Orthorhombic Nb6Mo5Ge from first principles

The starting structure is a calculated one from the Alexandria database (agm006131385).

The geometry is from r2SCAN (our DFT code, 500 eV cutoff) under symmetry constraints. Single-point runs followed with the hybrid HSE06 (our DFT code). Values from PBEsol (our DFT code) and the machine-learned potential PET-OMat-S follow a separate relaxation.

Computing times, on virtual CPUs of a shared AMD EPYC server
Method | k-points | One run
r2SCAN (our DFT code) | 7×7×7 | 2.1 min on 1 CPU
r2SCAN (VASP) | 7×7×7 | not given
PBEsol (our DFT code) | 7×7×7 | 91 s on 1 CPU
r2SCAN+SOC (our DFT code) | 7×7×7 | 2.3 min on 4 CPUs
HSE06 (our DFT code) | 7×7×7 | 2.2 min on 16 CPUs
HSE03 (our DFT code) | 7×7×7 | 1.7 min on 16 CPUs
PET-OMat-S | n/a | under 1 s on 1 CPU
One run is the wall time to compute the 12-atom cell from scratch, at fixed geometry with those k-points, plus any analysis of its bands, orbitals and charges, which differs between methods.

HSE06 tends to make a metal's bands too wide and its moments too large, so a GGA is often nearer to measurement. The density of states is a broadened average over interpolated bands, and can be 20% or more from the value at the Fermi level itself.

{"space_group": "Immm (No. 71)", "abc_angstrom": [4.538, 6.47, 13.636], "angles": [90, 90, 90], "sites": [["Ge", "2c", 0, 0, 0.5], ["Nb", "4g", 0, 0.2409, 0], ["Nb", "8l", 0, 0.2527, 0.3315], ["Mo", "2b", 0.5, 0, 0], ["Mo", "4i", 0, 0, 0.1687], ["Mo", "4j", 0, 0.5, 0.1608]]}

At 0 K, PBEsol finds no imaginary vibration at the zone centre.

Formation energy (eV/atom): r2SCAN gives −0.161, PBEsol gives −0.152, PET-OMat-S gives −0.121
Volume per atom (Å³): r2SCAN gives 16.68, PBEsol gives 16.29, PET-OMat-S gives 16.95
Bulk modulus (GPa): PBEsol gives 221, PET-OMat-S gives 199
Density of states within 0.4 eV of E_F (states/eV per atom): r2SCAN gives 0.59, HSE06 gives 0.48, PBEsol gives 0.63
Shear modulus (GPa): PBEsol gives 79, PET-OMat-S gives 69
Debye temperature from elasticity (K): PBEsol gives 381, PET-OMat-S gives 360
Highest phonon at Γ (cm⁻¹): PBEsol gives 258, PET-OMat-S gives 245

It has no band gap in r2SCAN, and the states at the Fermi level are mainly Nb d and Mo d. It has none in HSE06 or HSE03 either.